Computed properties of CaPd2SiP (I4mm)

The starting structure is a calculated one from the Open Quantum Materials Database.

Structure relaxed by r2SCAN in the program VASP. Also run on that structure: the hybrid HSE06 (VASP). Relaxed separately: PBEsol (VASP) and the machine-learned potential PET-OMat-S.

Computing times, on virtual CPUs of a shared Intel Xeon server
Method | k-points | One run
r2SCAN (VASP) | 9×9×9 | not given
r2SCAN (GPAW) | 9×9×9 | 4.7 min on 8 CPUs
PBEsol (VASP) | 9×9×9 | not given
LAK (VASP) | 9×9×9 | not given
MS0 (VASP) | 9×9×9 | not given
HSE06 (VASP) | 8×8×8 | not given
HSE03 (VASP) | 8×8×8 | not given
PET-OMat-S | n/a | under 1 s on 1 CPU
One run is the wall time to compute the 5-atom cell from scratch, at fixed geometry with those k-points, plus any analysis of its bands, orbitals and charges, which differs between methods. HSE06 (VASP) takes its exact exchange from every second k-point along each axis. HSE03 (VASP) takes its exact exchange from every second k-point along each axis.

The formation energy's elemental references include orthorhombic P. HSE06 tends to make a metal's bands too wide and its moments too large, so a GGA is often nearer to measurement. The density of states is a broadened average over interpolated bands, and can be 20% or more from the value at the Fermi level itself. The k-mesh alone can make changes of about 3% in the density of states, so its trend here is hardly resolved.

The crystal is tetragonal (I4mm). Its primitive cell in POSCAR format:
CaPd2SiP
1.0
4.138 0 0
0 0 -4.138
-2.069 4.954 2.069
Si P Ca Pd
1 1 1 2
Direct
0.6188 0.6188 0.2375
0.3933 0.3933 0.7865
0.9987 0.9987 0.9975
0.7496 0.2496 0.4993
0.2496 0.7496 0.4993

Method | Formation energy (eV/atom) | Volume per atom (Å³) | Bulk modulus (GPa) | Density of states at E_F (states/eV per atom)
r2SCAN | −0.908 | 16.97 | n/a | 0.41
HSE06 | n/a | n/a | n/a | 0.31
PBEsol | −0.913 | 16.59 | n/a | 0.45
PET-OMat-S | −0.855 | 17.29 | 107 | n/a

It has no band gap in r2SCAN. It has none in HSE06 or HSE03 either.

At 0 K, PET-OMat-S finds no imaginary vibration in a supercell of 40 atoms.